Relaxed structures: SnGe2Si3N8

In SnGe2Si3N8, one Ge atom in 4 (site 1 of 2) was replaced by Al or Sb. All runs used one cell of 28 atoms, in which the atoms and the lattice relaxed.

SnGe2Si3N8 (Pm), relaxed in PBEsol (VASP):
{"group": "Pm", "cell": {"a": 7.867, "b": 3.045, "c": 7.996, "beta": 119.25}, "sites": [["Ge", "1a", 0.7711, 0, 0.6004], ["Ge", "1a", 0.8399, 0, 0.232], ["N", "1a", 0.0347, 0, 0.676], ["N", "1a", 0.3126, 0, 0.3692], ["N", "1a", 0.6578, 0, 0.9652], ["N", "1a", 0.6809, 0, 0.3403], ["N", "1b", 0.2755, 0.5, 0.991], ["N", "1b", 0.3388, 0.5, 0.6742], ["N", "1b", 0.7063, 0.5, 0.6885], ["N", "1b", 0.9894, 0.5, 0.2965], ["Si", "1b", 0.1651, 0.5, 0.7479], ["Si", "1b", 0.2439, 0.5, 0.4267], ["Si", "1b", 0.5906, 0.5, 0.829], ["Sn", "1a", 0.3933, 0, 0.1632]]}

Al substituting for Ge (site 1 of 2) in SnGe2Si3N8 (Pm), 1 in 4, relaxed in PBEsol (VASP):
28
Lattice="0 -6.074 0 7.904 0 0.0182 -3.9362 -3.037 6.9839" pbc="T T T"
Sn 2.465 -6.074 1.173
Sn 2.466 -3.037 1.154
Al 5.747 -6.074 1.591
Ge 5.778 -3.037 1.617
N 6.637 -4.551 2.115
N 6.637 -1.523 2.115
N 4.05 -6.074 2.399
N 4.059 -3.037 2.389
N 0.996 -6.074 2.575
N 1.038 -3.037 2.594
Si 0.217 -4.55 2.969
Si 0.217 -1.524 2.969
Ge 3.726 -6.074 4.214
Ge 3.729 -3.037 4.227
N 0.015 -7.586 4.703
N 0.015 -4.562 4.703
N 2.859 -7.591 4.803
N -2.409 -6.074 4.763
N 2.859 -4.557 4.803
N -2.403 -3.037 4.755
Si -1.635 -7.591 5.229
Si -1.635 -4.557 5.229
Si 1.395 -7.609 5.796
Si 1.395 -4.539 5.796
N 1.404 -6.074 6.739
N 1.408 -3.037 6.716
N -1.676 -7.597 6.932
N -1.676 -4.551 6.932

Sb substituting for Ge (site 1 of 2) in SnGe2Si3N8 (Pm), 1 in 4, spin-polarized, relaxed in PBEsol (VASP):
28
Lattice="0 -6.1604 0 7.9716 0 0.0547 -3.9377 -3.0802 7.0117" pbc="T T T"
Sn 2.358 -6.16 1.122
Sn 2.604 -3.08 1.175
Ge 5.832 -3.08 1.633
Sb 5.779 -6.16 1.731
N -1.117 -4.476 2.083
N -1.117 -1.684 2.083
N 4.172 -3.08 2.434
N 3.871 -6.16 2.46
N 0.973 -6.16 2.612
N 1.203 -3.08 2.685
Si 0.329 -4.578 3.031
Si 0.329 -1.582 3.031
Ge 3.726 -6.16 4.288
Ge 3.783 -3.08 4.26
N 0.02 -7.684 4.738
N -2.407 -6.16 4.683
N 0.02 -4.637 4.738
N -2.409 -3.08 4.796
N 2.913 -7.709 4.892
N 2.913 -4.612 4.892
Si -1.645 -7.695 5.249
Si -1.645 -4.626 5.249
Si 1.409 -7.702 5.806
Si 1.409 -4.619 5.806
N 1.356 -3.08 6.671
N 1.412 -6.16 6.78
N -1.708 -7.666 6.958
N -1.708 -4.655 6.958
